Relaxed structures: SiSn

Hydrostatic pressure was applied to SiSn. The atoms and the lattice relaxed at each pressure.

SiSn (Cm), relaxed in BEEF-vdW (VASP):
{"group": "Cm", "cell": {"a": 14.211, "b": 4.253, "c": 6.107, "beta": 114.96}, "sites": [["Si", "2a", 0.1701, 0.5, 0.1396], ["Si", "2a", 0.178, 0, 0.9422], ["Si", "2a", 0.3203, 0, 0.8377], ["Sn", "2a", 0.0013, 0.5, 0.2179], ["Sn", "2a", 0.0107, 0, 0.5293], ["Sn", "2a", 0.3195, 0.5, 0.5834]]}

SiSn (Cm), relaxed in PBEsol+D3(BJ) (VASP):
{"group": "Cm", "cell": {"a": 13.887, "b": 4.163, "c": 5.956, "beta": 114.89}, "sites": [["Si", "2a", 0.1699, 0.5, 0.1392], ["Si", "2a", 0.1775, 0, 0.9426], ["Si", "2a", 0.321, 0, 0.8375], ["Sn", "2a", 0.0013, 0.5, 0.2193], ["Sn", "2a", 0.0103, 0, 0.5291], ["Sn", "2a", 0.32, 0.5, 0.5823]]}

SiSn (Cm), relaxed in r2SCAN+SOC (our DFT code):
{"group": "Cm", "cell": {"a": 14.035, "b": 4.209, "c": 6.019, "beta": 114.95}, "sites": [["Si", "2a", 0.1698, 0.5, 0.1412], ["Si", "2a", 0.1772, 0, 0.9404], ["Si", "2a", 0.3213, 0, 0.8374], ["Sn", "2a", 0.0012, 0.5, 0.2202], ["Sn", "2a", 0.0101, 0, 0.5272], ["Sn", "2a", 0.3205, 0.5, 0.5836]]}

SiSn (Cm), relaxed in HSE06 (our DFT code):
{"group": "Cm", "cell": {"a": 14.016, "b": 4.205, "c": 6.009, "beta": 114.94}, "sites": [["Si", "2a", 0.1698, 0.5, 0.1416], ["Si", "2a", 0.177, 0, 0.9402], ["Si", "2a", 0.3214, 0, 0.8372], ["Sn", "2a", 0.0012, 0.5, 0.2206], ["Sn", "2a", 0.01, 0, 0.5268], ["Sn", "2a", 0.3206, 0.5, 0.5837]]}

SiSn (Cm), relaxed in HSEsol (our DFT code):
{"group": "Cm", "cell": {"a": 13.912, "b": 4.174, "c": 5.964, "beta": 114.94}, "sites": [["Si", "2a", 0.1697, 0.5, 0.1417], ["Si", "2a", 0.1769, 0, 0.9402], ["Si", "2a", 0.3216, 0, 0.8371], ["Sn", "2a", 0.0012, 0.5, 0.2209], ["Sn", "2a", 0.0099, 0, 0.5268], ["Sn", "2a", 0.3207, 0.5, 0.5835]]}

SiSn (Cm), at 1.5 GPa, relaxed in r2SCAN (our DFT code):
{"group": "Cm", "cell": {"a": 13.935, "b": 4.177, "c": 5.977, "beta": 114.95}, "sites": [["Si", "2a", 0.1698, 0.5, 0.1408], ["Si", "2a", 0.1773, 0, 0.9411], ["Si", "2a", 0.3212, 0, 0.8373], ["Sn", "2a", 0.0012, 0.5, 0.2197], ["Sn", "2a", 0.0102, 0, 0.5278], ["Sn", "2a", 0.3203, 0.5, 0.5832]]}

SiSn (Cm), at 1.5 GPa, relaxed in PBEsol (our DFT code):
{"group": "Cm", "cell": {"a": 13.876, "b": 4.161, "c": 5.952, "beta": 114.92}, "sites": [["Si", "2a", 0.1699, 0.5, 0.1397], ["Si", "2a", 0.1774, 0, 0.9425], ["Si", "2a", 0.3212, 0, 0.8373], ["Sn", "2a", 0.0013, 0.5, 0.2189], ["Sn", "2a", 0.0104, 0, 0.5293], ["Sn", "2a", 0.3199, 0.5, 0.5825]]}

SiSn (Cm), at 1.5 GPa, relaxed in HSE06 (our DFT code):
{"group": "Cm", "cell": {"a": 13.914, "b": 4.173, "c": 5.966, "beta": 114.94}, "sites": [["Si", "2a", 0.1698, 0.5, 0.1412], ["Si", "2a", 0.1771, 0, 0.9408], ["Si", "2a", 0.3214, 0, 0.8371], ["Sn", "2a", 0.0012, 0.5, 0.2201], ["Sn", "2a", 0.0101, 0, 0.5274], ["Sn", "2a", 0.3205, 0.5, 0.5833]]}

SiSn (Cm), at 1.5 GPa, relaxed in HSEsol (our DFT code):
{"group": "Cm", "cell": {"a": 13.814, "b": 4.146, "c": 5.922, "beta": 114.93}, "sites": [["Si", "2a", 0.1697, 0.5, 0.1414], ["Si", "2a", 0.1769, 0, 0.9407], ["Si", "2a", 0.3216, 0, 0.837], ["Sn", "2a", 0.0011, 0.5, 0.2205], ["Sn", "2a", 0.01, 0, 0.5272], ["Sn", "2a", 0.3206, 0.5, 0.5832]]}

SiSn (Cm), at 3 GPa, relaxed in r2SCAN (our DFT code):
{"group": "Cm", "cell": {"a": 13.841, "b": 4.147, "c": 5.937, "beta": 114.94}, "sites": [["Si", "2a", 0.1698, 0.5, 0.1404], ["Si", "2a", 0.1773, 0, 0.9417], ["Si", "2a", 0.3212, 0, 0.8373], ["Sn", "2a", 0.0012, 0.5, 0.2193], ["Sn", "2a", 0.0102, 0, 0.5285], ["Sn", "2a", 0.3202, 0.5, 0.5828]]}

SiSn (Cm), at 3 GPa, relaxed in PBEsol (our DFT code):
{"group": "Cm", "cell": {"a": 13.78, "b": 4.131, "c": 5.911, "beta": 114.91}, "sites": [["Si", "2a", 0.1699, 0.5, 0.1392], ["Si", "2a", 0.1775, 0, 0.9432], ["Si", "2a", 0.3212, 0, 0.8372], ["Sn", "2a", 0.0013, 0.5, 0.2184], ["Sn", "2a", 0.0105, 0, 0.53], ["Sn", "2a", 0.3197, 0.5, 0.5821]]}

SiSn (Cm), at 3 GPa, relaxed in HSE06 (our DFT code):
{"group": "Cm", "cell": {"a": 13.822, "b": 4.144, "c": 5.927, "beta": 114.93}, "sites": [["Si", "2a", 0.1698, 0.5, 0.1408], ["Si", "2a", 0.1772, 0, 0.9414], ["Si", "2a", 0.3214, 0, 0.837], ["Sn", "2a", 0.0012, 0.5, 0.2197], ["Sn", "2a", 0.0102, 0, 0.528], ["Sn", "2a", 0.3203, 0.5, 0.583]]}

SiSn (Cm), at 3 GPa, relaxed in HSEsol (our DFT code):
{"group": "Cm", "cell": {"a": 13.728, "b": 4.118, "c": 5.886, "beta": 114.92}, "sites": [["Si", "2a", 0.1697, 0.5, 0.141], ["Si", "2a", 0.177, 0, 0.9413], ["Si", "2a", 0.3216, 0, 0.8369], ["Sn", "2a", 0.0011, 0.5, 0.2201], ["Sn", "2a", 0.0101, 0, 0.5278], ["Sn", "2a", 0.3205, 0.5, 0.5829]]}

SiSn (Cm), at 6 GPa, relaxed in r2SCAN (our DFT code):
{"group": "Cm", "cell": {"a": 13.677, "b": 4.095, "c": 5.867, "beta": 114.93}, "sites": [["Si", "2a", 0.1698, 0.5, 0.1398], ["Si", "2a", 0.1775, 0, 0.9428], ["Si", "2a", 0.3212, 0, 0.8372], ["Sn", "2a", 0.0012, 0.5, 0.2185], ["Sn", "2a", 0.0104, 0, 0.5297], ["Sn", "2a", 0.3199, 0.5, 0.5821]]}

SiSn (Cm), at 6 GPa, relaxed in PBEsol (our DFT code):
{"group": "Cm", "cell": {"a": 13.612, "b": 4.077, "c": 5.841, "beta": 114.88}, "sites": [["Si", "2a", 0.1699, 0.5, 0.1385], ["Si", "2a", 0.1777, 0, 0.9444], ["Si", "2a", 0.3211, 0, 0.837], ["Sn", "2a", 0.0012, 0.5, 0.2175], ["Sn", "2a", 0.0107, 0, 0.5313], ["Sn", "2a", 0.3194, 0.5, 0.5812]]}

SiSn (Cm), at 6 GPa, relaxed in BEEF-vdW (VASP):
{"group": "Cm", "cell": {"a": 13.792, "b": 4.12, "c": 5.925, "beta": 114.94}, "sites": [["Si", "2a", 0.1701, 0.5, 0.138], ["Si", "2a", 0.1783, 0, 0.9448], ["Si", "2a", 0.3203, 0, 0.8374], ["Sn", "2a", 0.0013, 0.5, 0.2163], ["Sn", "2a", 0.011, 0, 0.5319], ["Sn", "2a", 0.319, 0.5, 0.5816]]}

SiSn (Cm), at 6 GPa, relaxed in PBEsol+D3(BJ) (VASP):
{"group": "Cm", "cell": {"a": 13.535, "b": 4.051, "c": 5.81, "beta": 114.85}, "sites": [["Si", "2a", 0.1699, 0.5, 0.1372], ["Si", "2a", 0.1779, 0, 0.9456], ["Si", "2a", 0.3209, 0, 0.8372], ["Sn", "2a", 0.0012, 0.5, 0.2174], ["Sn", "2a", 0.0108, 0, 0.5322], ["Sn", "2a", 0.3193, 0.5, 0.5804]]}

SiSn (Cm), at 6 GPa, relaxed in r2SCAN+SOC (our DFT code):
{"group": "Cm", "cell": {"a": 13.674, "b": 4.094, "c": 5.865, "beta": 114.92}, "sites": [["Si", "2a", 0.1698, 0.5, 0.1398], ["Si", "2a", 0.1775, 0, 0.9428], ["Si", "2a", 0.3212, 0, 0.8372], ["Sn", "2a", 0.0012, 0.5, 0.2185], ["Sn", "2a", 0.0104, 0, 0.5296], ["Sn", "2a", 0.32, 0.5, 0.5821]]}

SiSn (Cm), at 6 GPa, relaxed in HSE06 (our DFT code):
{"group": "Cm", "cell": {"a": 13.659, "b": 4.093, "c": 5.859, "beta": 114.91}, "sites": [["Si", "2a", 0.1698, 0.5, 0.1402], ["Si", "2a", 0.1773, 0, 0.9425], ["Si", "2a", 0.3213, 0, 0.8369], ["Sn", "2a", 0.0011, 0.5, 0.219], ["Sn", "2a", 0.0104, 0, 0.5291], ["Sn", "2a", 0.3201, 0.5, 0.5823]]}

SiSn (Cm), at 6 GPa, relaxed in HSEsol (our DFT code):
{"group": "Cm", "cell": {"a": 13.573, "b": 4.069, "c": 5.821, "beta": 114.9}, "sites": [["Si", "2a", 0.1698, 0.5, 0.1404], ["Si", "2a", 0.1772, 0, 0.9424], ["Si", "2a", 0.3215, 0, 0.8368], ["Sn", "2a", 0.0011, 0.5, 0.2193], ["Sn", "2a", 0.0102, 0, 0.5289], ["Sn", "2a", 0.3202, 0.5, 0.5822]]}

SiSn (Cm), at 6 GPa, relaxed in LDA (CP2K):
{"group": "Cm", "cell": {"a": 13.454, "b": 4.042, "c": 5.759, "beta": 114.9}, "sites": [["Si", "2a", 0.1696, 0.5, 0.1407], ["Si", "2a", 0.1767, 0, 0.9417], ["Si", "2a", 0.322, 0, 0.8368], ["Sn", "2a", 0.0012, 0.5, 0.2213], ["Sn", "2a", 0.0097, 0, 0.5272], ["Sn", "2a", 0.3208, 0.5, 0.5823]]}
